Crystal record: TiTaNbMn3 (I4/mmm)

TiTaNbMn3 was modelled from TiNb2Mn3 (P4/mmm) by replacing 50% of the Nb by Ta in an ordered pattern.

The geometry is from PBEsol (VASP, 500 eV cutoff) under symmetry constraints. Single-point runs followed with r2SCAN (GPAW) and GAM (VASP). Values from the machine-learned potential MACE-MPA-0 follow a separate relaxation.

Computing times, on virtual CPUs of a shared Intel Xeon server
Method | k-points | One run
PBEsol (VASP) | 7×7×7 | not given
GAM (VASP) | 7×7×7 | not given
r2SCAN (GPAW) | 7×7×7 | 71 min on 8 CPUs
MACE-MPA-0 | n/a | under 1 s on 1 CPU
One run is the wall time to compute the 12-atom cell from scratch, at fixed geometry with those k-points, plus any analysis of its bands, orbitals and charges, which differs between methods.

The formation energy's elemental references include antiferromagnetic fcc Mn. GAM is a nonseparable gradient functional of the Minnesota family, made for molecules, including those with transition metals. The density of states is a broadened average over interpolated bands, and can be 20% or more from the value at the Fermi level itself. The spins were started parallel, and another order may lie lower.

The crystal is tetragonal, I4/mmm (No. 139), with a = 4.244 Å, c = 17.961 Å. Its sites are Ti 2a (0, 0, 0), 2b (0, 0, 1/2); Mn 4d (0, 1/2, 1/4), 8g (0, 1/2, 0.0823); Ta 4e (0, 0, 0.1646); Nb 4e (0, 0, 0.3352).

Formation energy (eV/atom): PBEsol gives −0.260, MACE-MPA-0 gives −0.263
Spin moment per atom (μB): PBEsol gives 0.04, r2SCAN gives 0.07, GAM gives 0.12
Volume per atom (Å³): PBEsol gives 13.48, MACE-MPA-0 gives 14.04
Bulk modulus (GPa): MACE-MPA-0 gives 232
Density of states within 0.4 eV of E_F (states/eV per atom): PBEsol gives 0.68, r2SCAN gives 0.55, GAM gives 0.65

It has no band gap in PBEsol, and the states at the Fermi level are mainly Mn d.

At 0 K, MACE-MPA-0 finds no imaginary vibration in a supercell of 48 atoms.